Crystal record: Sr2FeSi2O7 (P-421m)

The starting structure is that of Sr2CoGe2O7 (P-421m), with Co replaced by Fe, and Ge replaced by Si.

Method
VASP relaxed the atoms and the lattice in PBE+U, with PBE PAW potentials (O, Si, Fe_pv, Sr_sv), a 520 eV cutoff, Gaussian smearing of 0.05 eV, U = 5.3 eV on Fe d and 3×3×5 k-points along the computed cell's own vectors. r2SCAN was run once at that geometry, with no U, from the same starting spins. The spins are collinear and spin–orbit coupling is left out, so no moment has an orbital part. An atom's moment is the part within a sphere round it, so the atoms' moments needn't add up to the cell's. In a test, such moments on V to Ni lay typically 0.2 to 0.4 μB from measured ordered moments. In a test, a search of spin orders like the one below ended with antiparallel spins for three in four known antiferromagnets, and with parallel ones for seven in eight ferromagnets.

Computing times, on virtual CPUs of a shared Intel Xeon server
Method | k-points | Work | Runs | Total CPU time
PBE+U (VASP) | 3×3×5 | 1 cell of 24 atoms, relaxed | 4 | 58 min
r2SCAN (VASP) | 3×3×5 | 1 cell of 24 atoms, fixed geometry | 1 | 48 min
A total includes any relaxation, mostly from another method's geometry, and further runs for band edges, spin states, other properties or references, whose cells and meshes can differ.

The PBE+U formation energy is against the pure elements, each relaxed by the same method but with no U on Fe. It includes the fitted corrections of Wang et al. (2021) that the Materials Project uses: −0.687 eV for each O and −2.256 eV for each Fe. In a test on known compounds, such values lay typically 0.05 eV per atom from measured enthalpies, and over 0.18 in one case of ten. It doesn't show whether the crystal is stable against other compounds.

Structure
The crystal is tetragonal (P-421m). Its 24-atom cell in extended XYZ format, in Å:
24
Lattice="8.2128 0 0 0 8.2128 0 0 0 5.1951" pbc="T T T"
O 4.106 0 3.45
O 0 4.106 1.745
O 1.135 2.971 3.935
O 5.242 1.135 1.26
O 7.078 5.242 3.935
O 2.971 7.078 1.26
O 4.757 2.506 3.631
O 0.651 1.601 1.564
O 3.456 5.707 3.631
O 7.562 6.612 1.564
O 5.707 4.757 1.564
O 1.601 7.562 3.631
O 2.506 3.456 1.564
O 6.612 0.651 3.631
Si 1.121 2.985 2.317
Si 5.227 1.121 2.878
Si 7.092 5.227 2.317
Si 2.985 7.092 2.878
Fe 0 0 2.598
Fe 4.106 4.106 2.598
Sr 5.48 6.839 0.037
Sr 1.373 5.48 5.158
Sr 2.733 1.373 0.037
Sr 6.839 2.733 5.158

Spin moments in μB, in the same order of atoms:
PBE+U: 0.00 0.00 0.00 0.00 0.00 0.00 −0.02 0.02 −0.02 0.02 −0.02 0.02 −0.02 0.02 0.00 0.00 0.00 0.00 3.72 −3.72 0.00 0.00 0.00 0.00
r2SCAN: 0.00 0.00 0.00 0.00 0.00 0.00 −0.05 0.05 −0.05 0.05 −0.05 0.05 −0.05 0.05 0.00 0.00 0.00 0.00 3.59 −3.59 0.00 0.00 0.00 0.00

Results
Net spin moment of the 24-atom cell: PBE+U gives 0.00 μB, r2SCAN gives 0.00 μB
Formation energy: PBE+U gives −3.132 eV/atom
Volume: PBE+U gives 14.60 Å³ per atom

In PBE+U the state given has antiparallel spins that cancel, and a gap at the computed k-points. Its spins started with sizes of 5 μB on Fe. The crystal was first relaxed from a start with parallel spins, and one other pattern of signs was then tried at that geometry. That lay 1 meV per atom of Fe below the first state, so it was relaxed in its turn and is the one given. The first had parallel spins, with a net moment of 8.00 μB for this cell. So small a difference leaves the true order open. The relaxation kept the symmetry of the atoms and their starting spins. Any distortions of under 0.02 Å were then averaged out.